Computed properties of PdZn2 (C2/m)

This crystal was derived from PdAu2 (C2/m) by replacing Au by Zn.

Structure relaxed by r2SCAN in the program VASP. Relaxed separately: the machine-learned potential MACE-MPA-0.

Computing times, on virtual CPUs of a shared Intel Xeon server
Method | k-points | One run
r2SCAN (VASP) | 10×10×6 | 2.7 min on 8 CPUs
MACE-MPA-0 | n/a | under 1 s on 1 CPU
One run is the wall time to compute the 6-atom cell from scratch, at fixed geometry with those k-points, plus any analysis of its bands, orbitals and charges, which differs between methods.

The density of states is a broadened average over interpolated bands, and can be 20% or more from the value at the Fermi level itself.

The crystal is monoclinic (C2/m). Its primitive cell in POSCAR format:
PdZn2
1.0
-1.9657 -1.2428 4.0463
1.9657 -1.2428 4.0463
0 5.293 -0.0042
Pd Zn
2 4
Direct
0.3505 0.3505 0.186
0.6495 0.6495 0.814
0 0 0
0 0 0.5
0.3248 0.3248 0.6777
0.6752 0.6752 0.3223

At 0 K, MACE-MPA-0 finds no imaginary vibration in a supercell of 48 atoms.

Method | Formation energy (eV/atom) | Volume per atom (Å³) | Bulk modulus (GPa) | Density of states at E_F (states/eV per atom)
r2SCAN | −0.420 | 14.03 | n/a | 0.32
MACE-MPA-0 | −0.415 | 14.47 | 102 | n/a

It has no band gap in r2SCAN, and the states at the Fermi level are mainly Pd d and Zn p.